Relaxed structures: Y5Ni2Bi

Biaxial strain was applied to Y5Ni2Bi in the (001) plane. Positive strain is tensile. Indices refer to the conventional cell of the ordered crystal (I4/mcm). The atoms and the rest of the lattice relaxed, so that the only stress is the imposed one.

Y5Ni2Bi (I4/mcm), relaxed in PBEsol (VASP):
{"group": "I4/mcm", "cell": {"a": 7.599, "c": 13.34}, "sites": [["Bi", "4a", 0, 0, 0.25], ["Ni", "8h", 0.1306, 0.3694, 0.5], ["Y", "4c", 0, 0, 0], ["Y", "16l", 0.1562, 0.3438, 0.1347]]}

Y5Ni2Bi (I4/mcm), -2.4% biaxial strain in the (001) plane, relaxed in PBEsol (VASP):
{"group": "I4/mcm", "cell": {"a": 7.417, "c": 13.904}, "sites": [["Bi", "4a", 0, 0, 0.25], ["Ni", "8h", 0.1314, 0.3686, 0.5], ["Y", "4c", 0, 0, 0], ["Y", "16l", 0.158, 0.342, 0.1344]]}

Y5Ni2Bi (I4/mcm), -1.2% biaxial strain in the (001) plane, relaxed in PBEsol (VASP):
{"group": "I4/mcm", "cell": {"a": 7.508, "c": 13.602}, "sites": [["Bi", "4a", 0, 0, 0.25], ["Ni", "8h", 0.1311, 0.3689, 0.5], ["Y", "4c", 0, 0, 0], ["Y", "16l", 0.157, 0.343, 0.1346]]}

Y5Ni2Bi (I4/mcm), +1.2% biaxial strain in the (001) plane, relaxed in PBEsol (VASP):
{"group": "I4/mcm", "cell": {"a": 7.69, "c": 13.125}, "sites": [["Bi", "4a", 0, 0, 0.25], ["Ni", "8h", 0.1302, 0.3698, 0.5], ["Y", "4c", 0, 0, 0], ["Y", "16l", 0.1554, 0.3446, 0.1348]]}

Y5Ni2Bi (I4/mcm), +2.4% biaxial strain in the (001) plane, relaxed in PBEsol (VASP):
{"group": "I4/mcm", "cell": {"a": 7.781, "c": 12.943}, "sites": [["Bi", "4a", 0, 0, 0.25], ["Ni", "8h", 0.1299, 0.3701, 0.5], ["Y", "4c", 0, 0, 0], ["Y", "16l", 0.1548, 0.3452, 0.1348]]}

Y5Ni2Bi (I4/mcm), +2.4% biaxial strain in the (001) plane, other dimensions held, relaxed in PBEsol (VASP):
{"group": "I4/mcm", "cell": {"a": 7.781, "c": 13.34}, "sites": [["Bi", "4a", 0, 0, 0.25], ["Ni", "8h", 0.1293, 0.3707, 0.5], ["Y", "4c", 0, 0, 0], ["Y", "16l", 0.1559, 0.3441, 0.1332]]}
